Relaxed structures: SnGeSi

Films of SnGeSi with (100) faces were cut to different thicknesses. Hydrogen caps every broken bond. Indices refer to the conventional cell of the ordered crystal (Imm2). On the tetragonal axes of the simpler crystal in which Si and Ge aren't told apart, (100) is of the type {100}. The in-plane lattice was held at the bulk's, and all atoms relaxed.

SnGeSi (Imm2), relaxed in PBEsol (GPAW):
{"group": "Imm2", "cell": {"a": 4.142, "b": 4.16, "c": 17.674}, "sites": [["Ge", "2a", 0, 0, 0.6778], ["Ge", "2a", 0, 0, 0.9992], ["Si", "2a", 0, 0, 0.3233], ["Si", "2b", 0, 0.5, 0.7521], ["Sn", "2b", 0, 0.5, 0.0878], ["Sn", "2b", 0, 0.5, 0.4098]]}

The (100) surface of SnGeSi (Imm2), 4.1 Å film, hydrogen-capped, relaxed in PBEsol (GPAW):
24
Lattice="17.6738 0 0 0 4.1603 0 0 0 17.854" pbc="T T F"
H 11.335 0 6.312
H 7.938 2.08 6.504
H 17.144 0 6.587
H 13.782 2.08 6.731
H 5.275 0 6.789
H 2.168 2.08 6.774
Sn 10.371 0 7.745
Ge 8.836 2.08 7.782
Si 4.394 0 8.015
Sn 16.126 0 7.979
Ge 3.107 2.08 8.025
Si 14.636 2.08 7.975
Ge 11.944 0 9.829
Si 13.231 2.08 9.839
Si 5.799 0 9.879
Sn 7.289 2.08 9.874
Ge -0.001 0 10.072
Sn 1.534 2.08 10.109
H 4.945 0 11.123
H 11.005 0 11.08
H 14.112 2.08 11.065
H 8.308 2.08 11.266
H 16.775 0 11.35
H 2.498 2.08 11.542

The (100) surface of SnGeSi (Imm2), 6.2 Å film, hydrogen-capped, relaxed in PBEsol (GPAW):
30
Lattice="17.6738 0 0 0 4.1603 0 0 0 19.9249" pbc="T T F"
H 11.347 0 6.42
H 16.959 0 6.432
H 2.333 2.08 6.584
H 7.954 2.08 6.573
H 13.62 2.08 6.844
H 5.444 0 6.851
Sn 10.373 0 7.849
Sn 16.054 0 7.902
Ge 3.178 2.08 7.902
Ge 8.833 2.08 7.867
Si 4.466 0 8.003
Si 14.562 2.08 8.025
Si 5.748 0 9.962
Ge 11.929 0 9.962
Ge 17.665 0 9.962
Sn 1.555 2.08 9.962
Sn 7.269 2.08 9.962
Si 13.25 2.08 9.962
Si 4.466 0 11.922
Si 14.562 2.08 11.9
Sn 16.054 0 12.023
Ge 3.178 2.08 12.023
Sn 10.373 0 12.076
Ge 8.833 2.08 12.058
H 5.444 0 13.074
H 13.62 2.08 13.081
H 2.333 2.08 13.341
H 7.954 2.08 13.352
H 11.347 0 13.505
H 16.959 0 13.493

The (100) surface of SnGeSi (Imm2), 8.3 Å film, hydrogen-capped, relaxed in PBEsol (GPAW):
36
Lattice="17.6738 0 0 0 4.1603 0 0 0 21.9959" pbc="T T F"
H 16.769 0 6.307
H 11.325 0 6.449
H 2.546 2.08 6.49
H 7.922 2.08 6.633
H 13.472 2.08 6.91
H 5.617 0 6.957
Sn 15.95 0 7.828
Sn 10.361 0 7.885
Ge 3.301 2.08 7.862
Ge 8.82 2.08 7.915
Si 14.47 2.08 8.045
Si 4.577 0 8.054
Ge 17.663 0 9.807
Sn 1.555 2.08 9.821
Ge 11.9 0 10.015
Si 13.225 2.08 10.031
Si 5.774 0 10.072
Sn 7.304 2.08 10.05
Sn 16.141 0 11.946
Si 14.611 2.08 11.924
Si 4.388 0 11.965
Ge 3.063 2.08 11.981
Sn 10.392 0 12.174
Ge 8.826 2.08 12.189
Si 13.414 2.08 13.942
Si 5.633 0 13.951
Ge 12.138 0 14.134
Ge 17.657 0 14.081
Sn 1.524 2.08 14.111
Sn 7.113 2.08 14.168
H 14.454 2.08 15.039
H 4.635 0 15.086
H 16.759 0 15.363
H 11.383 0 15.506
H 2.489 2.08 15.547
H 7.932 2.08 15.689
